Relaxed structures: MoGeSi

Films of MoGeSi with (100) faces were cut to different thicknesses. Each has the bulk's composition, and bare surfaces. Indices refer to the conventional cell of the ordered crystal (Pmn21). The in-plane lattice was held at the bulk's, and all atoms relaxed.

The (100) surface of MoGeSi (Pmn21), 3.4 Å film, relaxed in PBE:
12
Lattice="6.2485 0 0 0 8.5231 0 0 0 14.7052" pbc="T T F"
Ge 0.819 8.171 6.334
Si 3.966 4.624 6.518
Ge 0.991 3.301 6.582
Mo 6.196 5.745 6.605
Mo 3.158 7.042 6.658
Si 4.179 0.948 6.836
Si 2.07 5.21 7.869
Mo 3.091 2.78 8.047
Mo 0.053 1.483 8.1
Ge 5.257 7.562 8.124
Si 2.283 0.363 8.188
Ge 5.429 3.91 8.372

The (100) surface of MoGeSi (Pmn21), 5.1 Å film, relaxed in PBE:
18
Lattice="6.2485 0 0 0 8.5231 0 0 0 16.4104" pbc="T T F"
Ge 0.705 8.18 6.32
Ge 1.285 3.466 6.543
Si 3.847 4.685 6.491
Mo 0.012 5.733 6.591
Mo 3.082 7.032 6.629
Si 4.242 0.807 6.766
Si 2.252 0.322 8.205
Mo 6.241 1.453 8.205
Mo 3.15 2.751 8.205
Ge 5.471 3.882 8.205
Si 2.008 5.402 8.205
Ge 5.136 7.354 8.205
Si 4.242 0.807 9.644
Mo 0.012 5.733 9.819
Mo 3.082 7.032 9.782
Ge 1.285 3.466 9.868
Si 3.847 4.685 9.92
Ge 0.705 8.18 10.091

The (100) surface of MoGeSi (Pmn21), 6.8 Å film, relaxed in PBE:
24
Lattice="6.2485 0 0 0 8.5231 0 0 0 18.1156" pbc="T T F"
Ge 0.739 8.181 6.38
Ge 1.272 3.435 6.51
Si 3.847 4.695 6.503
Mo 0.017 5.73 6.626
Si 4.28 0.822 6.709
Mo 3.099 7.052 6.671
Si 2.349 0.348 8.191
Mo 0 1.464 8.198
Mo 3.155 2.757 8.202
Ge 5.482 3.899 8.16
Si 2.025 5.324 8.203
Ge 5.125 7.431 8.228
Si 4.223 1.063 9.912
Ge 1.123 3.17 9.888
Si 3.9 4.609 9.924
Mo 0 5.725 9.917
Mo 3.094 7.018 9.914
Ge 0.767 8.161 9.955
Mo 3.15 2.791 11.445
Si 1.968 5.083 11.407
Mo 6.232 1.469 11.49
Si 2.402 0.434 11.613
Ge 4.976 7.697 11.606
Ge 5.51 3.919 11.735
